Relaxed structures: ZnSiO3

In ZnSiO3, one O atom in 18 (next to 2 Si and 1 Zn) was replaced by N or Cl. All runs used one cell of 30 atoms, in which the atoms and the lattice relaxed.

N substituting for O (next to 2 Si and 1 Zn) in ZnSiO3 (C2/m), 1 in 18, spin-polarized, relaxed in PBE:
30
Lattice="5.4457 -4.2244 -0.8844 5.4457 4.2244 -0.8844 -2.0947 0 7.317" pbc="T T T"
O 7.441 -1.414 -0.685
O 7.447 1.408 -0.678
Si 8.544 0.005 -0.185
O 1.995 0.006 0.199
Si 3.098 -1.413 0.699
Si 3.109 1.408 0.686
O 4.223 -2.816 1.028
O 4.218 -0.008 1.033
O 4.218 2.824 1.033
O 7.872 0 1.428
Zn 5.927 -2.816 1.846
Zn 5.911 -0.004 1.864
Zn 5.911 2.82 1.864
O 2.426 -1.408 2.313
O 2.443 1.408 2.313
O 6.355 -1.413 3.231
O 6.353 1.408 3.226
Zn 2.854 -2.816 3.707
Zn 2.897 -0.006 3.671
Zn 2.897 2.822 3.671
O 0.909 0.005 4.116
N 4.552 -2.816 4.502
O 4.58 0.025 4.527
O 4.58 2.791 4.527
Si 5.706 -1.393 4.858
Si 5.684 1.408 4.854
O 6.799 0.002 5.351
Si 0.261 -0.015 5.742
O 1.354 -1.41 6.236
O 1.385 1.408 6.247

Cl substituting for O (next to 2 Si and 1 Zn) in ZnSiO3 (C2/m), 1 in 18, relaxed in PBE:
30
Lattice="5.541 -4.294 -0.7762 5.541 4.294 -0.7762 -1.9828 0 7.3419" pbc="T T T"
O 7.698 -1.376 -0.528
O 7.685 1.431 -0.498
Si 8.792 0.011 -0.018
O 2.157 -0.055 0.248
Si 3.254 1.431 0.733
Si 3.251 -1.443 0.758
O 4.381 0.001 1.021
O 4.381 2.862 1.021
O 4.361 -2.863 1.115
O 8.099 -0.082 1.589
Zn 6.115 -2.863 1.997
Zn 6.029 -0.061 2.02
Zn 6.029 2.923 2.02
O 2.57 1.431 2.344
O 2.558 -1.349 2.365
O 6.411 1.431 3.336
O 6.487 -1.453 3.424
Zn 2.78 -2.863 3.516
Zn 3.09 0.046 3.755
Zn 3.09 2.816 3.755
O 0.946 0.021 4.2
O 4.807 0.029 4.773
O 4.807 2.834 4.773
Si 5.89 1.431 5.029
Si 6.048 -1.273 5.068
Cl 4.159 -2.863 5.169
O 7.116 0.05 5.492
Si 0.507 -0.159 5.844
O 1.575 -1.481 6.268
O 1.417 1.431 6.252
